Relaxed structures: Ge3Sn8C

Biaxial strain was applied to Ge3Sn8C in the (0001) plane. Positive strain is tensile. Indices refer to the conventional cell of the ordered crystal (P3m1). The atoms and the rest of the lattice relaxed, so that the only stress is the imposed one.

Ge3Sn8C (P3m1), -3% biaxial strain in the (0001) plane, relaxed in r2SCAN (VASP):
{"group": "P3m1", "cell": {"a": 4.192, "c": 21.735}, "sites": [["C", "1a", 0, 0, 0.4636], ["Ge", "1a", 0, 0, 0.5554], ["Ge", "1c", "2/3", "1/3", 0.3149], ["Ge", "1c", "2/3", "1/3", 0.9093], ["Sn", "1a", 0, 0, 0.0834], ["Sn", "1a", 0, 0, 0.9537], ["Sn", "1b", "1/3", "2/3", 0.1412], ["Sn", "1b", "1/3", "2/3", 0.2714], ["Sn", "1b", "1/3", "2/3", 0.601], ["Sn", "1b", "1/3", "2/3", 0.73], ["Sn", "1c", "2/3", "1/3", 0.4376], ["Sn", "1c", "2/3", "1/3", 0.7885]]}

Ge3Sn8C (P3m1), -3% biaxial strain in the (0001) plane, relaxed in PBEsol (VASP):
{"group": "P3m1", "cell": {"a": 4.166, "c": 21.828}, "sites": [["C", "1a", 0, 0, 0.4633], ["Ge", "1a", 0, 0, 0.5543], ["Ge", "1c", "2/3", "1/3", 0.3164], ["Ge", "1c", "2/3", "1/3", 0.9087], ["Sn", "1a", 0, 0, 0.0825], ["Sn", "1a", 0, 0, 0.9534], ["Sn", "1b", "1/3", "2/3", 0.1428], ["Sn", "1b", "1/3", "2/3", 0.2723], ["Sn", "1b", "1/3", "2/3", 0.6006], ["Sn", "1b", "1/3", "2/3", 0.7288], ["Sn", "1c", "2/3", "1/3", 0.4385], ["Sn", "1c", "2/3", "1/3", 0.7884]]}

Ge3Sn8C (P3m1), -1.5% biaxial strain in the (0001) plane, relaxed in r2SCAN (VASP):
{"group": "P3m1", "cell": {"a": 4.257, "c": 21.555}, "sites": [["C", "1a", 0, 0, 0.4637], ["Ge", "1a", 0, 0, 0.5562], ["Ge", "1c", "2/3", "1/3", 0.3139], ["Ge", "1c", "2/3", "1/3", 0.9099], ["Sn", "1a", 0, 0, 0.0841], ["Sn", "1a", 0, 0, 0.9531], ["Sn", "1b", "1/3", "2/3", 0.14], ["Sn", "1b", "1/3", "2/3", 0.2714], ["Sn", "1b", "1/3", "2/3", 0.6009], ["Sn", "1b", "1/3", "2/3", 0.7312], ["Sn", "1c", "2/3", "1/3", 0.4376], ["Sn", "1c", "2/3", "1/3", 0.7878]]}

Ge3Sn8C (P3m1), -1.5% biaxial strain in the (0001) plane, relaxed in PBEsol (VASP):
{"group": "P3m1", "cell": {"a": 4.23, "c": 21.578}, "sites": [["C", "1a", 0, 0, 0.4633], ["Ge", "1a", 0, 0, 0.5553], ["Ge", "1c", "2/3", "1/3", 0.3149], ["Ge", "1c", "2/3", "1/3", 0.9096], ["Sn", "1a", 0, 0, 0.0836], ["Sn", "1a", 0, 0, 0.9532], ["Sn", "1b", "1/3", "2/3", 0.1412], ["Sn", "1b", "1/3", "2/3", 0.272], ["Sn", "1b", "1/3", "2/3", 0.6005], ["Sn", "1b", "1/3", "2/3", 0.7301], ["Sn", "1c", "2/3", "1/3", 0.4383], ["Sn", "1c", "2/3", "1/3", 0.7879]]}

Ge3Sn8C (P3m1), +1.5% biaxial strain in the (0001) plane, relaxed in r2SCAN (VASP):
{"group": "P3m1", "cell": {"a": 4.387, "c": 21.239}, "sites": [["C", "1a", 0, 0, 0.464], ["Ge", "1a", 0, 0, 0.5575], ["Ge", "1c", "2/3", "1/3", 0.3118], ["Ge", "1c", "2/3", "1/3", 0.9112], ["Sn", "1a", 0, 0, 0.0857], ["Sn", "1a", 0, 0, 0.9523], ["Sn", "1b", "1/3", "2/3", 0.1378], ["Sn", "1b", "1/3", "2/3", 0.2714], ["Sn", "1b", "1/3", "2/3", 0.6008], ["Sn", "1b", "1/3", "2/3", 0.7335], ["Sn", "1c", "2/3", "1/3", 0.4374], ["Sn", "1c", "2/3", "1/3", 0.7867]]}

Ge3Sn8C (P3m1), +1.5% biaxial strain in the (0001) plane, relaxed in PBEsol (VASP):
{"group": "P3m1", "cell": {"a": 4.359, "c": 21.211}, "sites": [["C", "1a", 0, 0, 0.4635], ["Ge", "1a", 0, 0, 0.5568], ["Ge", "1c", "2/3", "1/3", 0.3125], ["Ge", "1c", "2/3", "1/3", 0.9112], ["Sn", "1a", 0, 0, 0.0853], ["Sn", "1a", 0, 0, 0.9523], ["Sn", "1b", "1/3", "2/3", 0.1386], ["Sn", "1b", "1/3", "2/3", 0.2719], ["Sn", "1b", "1/3", "2/3", 0.6003], ["Sn", "1b", "1/3", "2/3", 0.7326], ["Sn", "1c", "2/3", "1/3", 0.4381], ["Sn", "1c", "2/3", "1/3", 0.7869]]}

Ge3Sn8C (P3m1), +3% biaxial strain in the (0001) plane, relaxed in r2SCAN (VASP):
{"group": "P3m1", "cell": {"a": 4.452, "c": 21.092}, "sites": [["C", "1a", 0, 0, 0.4641], ["Ge", "1a", 0, 0, 0.558], ["Ge", "1c", "2/3", "1/3", 0.3107], ["Ge", "1c", "2/3", "1/3", 0.9119], ["Sn", "1a", 0, 0, 0.0863], ["Sn", "1a", 0, 0, 0.9518], ["Sn", "1b", "1/3", "2/3", 0.1366], ["Sn", "1b", "1/3", "2/3", 0.2714], ["Sn", "1b", "1/3", "2/3", 0.6008], ["Sn", "1b", "1/3", "2/3", 0.7347], ["Sn", "1c", "2/3", "1/3", 0.4372], ["Sn", "1c", "2/3", "1/3", 0.7864]]}

Ge3Sn8C (P3m1), +3% biaxial strain in the (0001) plane, relaxed in PBEsol (VASP):
{"group": "P3m1", "cell": {"a": 4.424, "c": 21.042}, "sites": [["C", "1a", 0, 0, 0.4635], ["Ge", "1a", 0, 0, 0.5573], ["Ge", "1c", "2/3", "1/3", 0.3113], ["Ge", "1c", "2/3", "1/3", 0.912], ["Sn", "1a", 0, 0, 0.0861], ["Sn", "1a", 0, 0, 0.9518], ["Sn", "1b", "1/3", "2/3", 0.1374], ["Sn", "1b", "1/3", "2/3", 0.272], ["Sn", "1b", "1/3", "2/3", 0.6003], ["Sn", "1b", "1/3", "2/3", 0.7338], ["Sn", "1c", "2/3", "1/3", 0.438], ["Sn", "1c", "2/3", "1/3", 0.7865]]}

Ge3Sn8C (P3m1), +3% biaxial strain in the (0001) plane, other dimensions held, relaxed in r2SCAN (VASP):
{"group": "P3m1", "cell": {"a": 4.452, "c": 21.393}, "sites": [["C", "1a", 0, 0, 0.4647], ["Ge", "1a", 0, 0, 0.5575], ["Ge", "1c", "2/3", "1/3", 0.3113], ["Ge", "1c", "2/3", "1/3", 0.9113], ["Sn", "1a", 0, 0, 0.086], ["Sn", "1a", 0, 0, 0.952], ["Sn", "1b", "1/3", "2/3", 0.137], ["Sn", "1b", "1/3", "2/3", 0.2712], ["Sn", "1b", "1/3", "2/3", 0.601], ["Sn", "1b", "1/3", "2/3", 0.7342], ["Sn", "1c", "2/3", "1/3", 0.4373], ["Sn", "1c", "2/3", "1/3", 0.7865]]}

Ge3Sn8C (P3m1), +3% biaxial strain in the (0001) plane, other dimensions held, relaxed in PBEsol (VASP):
{"group": "P3m1", "cell": {"a": 4.424, "c": 21.382}, "sites": [["C", "1a", 0, 0, 0.4643], ["Ge", "1a", 0, 0, 0.5569], ["Ge", "1c", "2/3", "1/3", 0.312], ["Ge", "1c", "2/3", "1/3", 0.9112], ["Sn", "1a", 0, 0, 0.0855], ["Sn", "1a", 0, 0, 0.952], ["Sn", "1b", "1/3", "2/3", 0.1379], ["Sn", "1b", "1/3", "2/3", 0.2716], ["Sn", "1b", "1/3", "2/3", 0.6006], ["Sn", "1b", "1/3", "2/3", 0.7333], ["Sn", "1c", "2/3", "1/3", 0.438], ["Sn", "1c", "2/3", "1/3", 0.7866]]}
